Relaxed structures: ScTaGe4

Films of ScTaGe4 with (110) faces were cut to different thicknesses. Each has the bulk's composition, and bare surfaces. Indices refer to the conventional cell of the ordered crystal (F222). The in-plane lattice was held at the bulk's, and all atoms relaxed.

The (110) surface of ScTaGe4 (F222), 4.5 Å film, relaxed in PBE (GPAW):
12
Lattice="9.0463 0 0 0 5.1135 0 0 0 16.7013" pbc="T T F"
Ge 5.183 2.282 6.758
Ge 8.658 4.042 6.941
Ge 4.157 5.035 7.097
Sc 8.026 1.427 7.356
Ge 1.609 2.529 7.454
Ta 1.768 0.037 8.259
Ta 6.291 3.868 8.443
Ge 6.132 1.375 9.247
Sc 3.503 2.478 9.345
Ge 8.68 3.983 9.605
Ge 4.135 4.976 9.761
Ge 0.659 1.622 9.943

The (110) surface of ScTaGe4 (F222), 6.7 Å film, relaxed in PBE (GPAW):
18
Lattice="9.0463 0 0 0 5.1135 0 0 0 18.929" pbc="T T F"
Ge 2.148 0.081 6.318
Ge 4.792 2.747 6.343
Ge 2.423 2.294 7.714
Ge 0.396 3.902 7.738
Ge 6.379 1.249 7.861
Ge 4.32 4.868 7.878
Sc 8.935 1.311 8.282
Ta 6.851 3.785 8.311
Ta 2.293 0.046 9.464
Sc 4.376 2.603 9.464
Ta 6.851 1.421 10.618
Sc 8.935 3.895 10.647
Ge 4.32 0.338 11.051
Ge 6.379 3.957 11.068
Ge 0.396 1.304 11.191
Ge 2.423 2.912 11.215
Ge 2.148 0.011 12.611
Ge 4.792 2.459 12.586

The (110) surface of ScTaGe4 (F222), 8.9 Å film, relaxed in PBE (GPAW):
24
Lattice="9.0463 0 0 0 5.1135 0 0 0 21.1566" pbc="T T F"
Ge 2.119 4.841 6.525
Ge 4.914 2.245 6.678
Sc 8.962 1.266 7.2
Ge 2.443 2.23 7.65
Ta 6.75 3.774 7.757
Ge 4.349 4.875 7.851
Ge 0.289 3.828 8.253
Ge 6.713 1.208 8.67
Ta 2.242 0.127 9.556
Sc 4.426 2.509 9.643
Ge 8.991 1.365 10.105
Ge 6.603 3.825 10.392
Ge 2.08 2.682 10.764
Ge 4.468 0.029 11.052
Sc 8.949 3.999 11.514
Ta 6.765 1.267 11.601
Ge 2.189 0.186 12.487
Ge 4.812 2.68 12.904
Ge 8.872 1.632 13.305
Ta 2.227 2.733 13.4
Ge 6.966 4.278 13.507
Sc 4.439 0.128 13.956
Ge 0.391 4.263 14.478
Ge 6.642 1.667 14.631
